Magnetic moments of Ni7Hg5B3 (Pmma)

The starting structure is that of Rh7Zn5B3 (Pmma), with Rh replaced by Ni, and Zn replaced by Hg.

Method
VASP relaxed the atoms and the lattice in PBE, with PBE PAW potentials (B, Ni_pv, Hg), a 520 eV cutoff, Gaussian smearing of 0.1 eV and 3×9×2 k-points along the computed cell's own vectors. The spins are collinear and spin–orbit coupling is left out, so no moment has an orbital part. An atom's moment is the part within a sphere round it, so the atoms' moments needn't add up to the cell's.

Computing times, on virtual CPUs of a shared server
Method | k-points | Work | Runs | Total CPU time
PBE (VASP) | 3×9×2 | 1 cell of 30 atoms, relaxed | 4 | 9 h
A total includes any relaxation, mostly from another method's geometry, and further runs for band edges, spin states, other properties or references, whose cells and meshes can differ.

A machine-learned potential finds that the relaxed structure, once disturbed, distorts and gains about 13 meV per atom or more. The atoms moved far, or the cell changed much in shape, as it relaxed. So its bonds may not be those of the starting structure. The PBE formation energy is against the pure elements, each relaxed by the same method, and has no fitted corrections. In a test on known compounds, such values lay typically 0.05 eV per atom from measured enthalpies, and over 0.18 in one case of ten.

Structure
The crystal is orthorhombic (Pmma). Its 30-atom cell in fractional coordinates:
a, b, c = 10.582, 2.885, 13.102 Å; α, β, γ = 90°, 90°, 90°
B 0.75 0.5 0.053
B 0.25 0.5 0.947
B 0.8693 0.5 0.5615
B 0.1307 0.5 0.4385
B 0.3693 0.5 0.4385
B 0.6307 0.5 0.5615
Ni 0 0 0.5
Ni 0.5 0 0.5
Ni 0.75 0 0.1654
Ni 0.25 0 0.8346
Ni 0.75 0 0.5017
Ni 0.25 0 0.4983
Ni 0.8642 0 0.9916
Ni 0.1358 0 0.0084
Ni 0.3642 0 0.0084
Ni 0.6358 0 0.9916
Ni 0.8807 0 0.6657
Ni 0.1193 0 0.3343
Ni 0.3807 0 0.3343
Ni 0.6193 0 0.6657
Hg 0.75 0.5 0.813
Hg 0.25 0.5 0.187
Hg 0.486 0.5 0.8608
Hg 0.514 0.5 0.1392
Hg 0.986 0.5 0.1392
Hg 0.014 0.5 0.8608
Hg 0.3847 0.5 0.6607
Hg 0.6153 0.5 0.3393
Hg 0.8847 0.5 0.3393
Hg 0.1153 0.5 0.6607

Spin moments in μB, in the same order of atoms:
PBE: 0.00 0.00 0.00 0.00 0.00 0.00 0.00 0.00 0.00 0.00 0.00 0.00 0.00 0.00 0.00 0.00 0.00 0.00 0.00 0.00 0.00 0.00 0.00 0.00 0.00 0.00 0.00 0.00 0.00 0.00

Results
Property | Method and value
Net spin moment of the 30-atom cell | PBE gives 0.00 μB
Formation energy | PBE gives 0.091 eV/atom
Volume | PBE gives 13.33 Å³ per atom

In PBE the state given has no atom with a moment of 0.1 μB or more, and no gap or one of under 0.1 eV. Its spins started with sizes of 1.5 μB on Ni. The crystal was first relaxed from a start with parallel spins, and two other patterns of signs were then tried at that geometry. Both ended with much the same moments as the first. An order that wasn't tried may lie lower. The relaxation kept the symmetry of the atoms and their starting spins. Any distortions of under 0.02 Å were then averaged out.

As the formation energy is positive, the crystal is unstable against its elements in this method.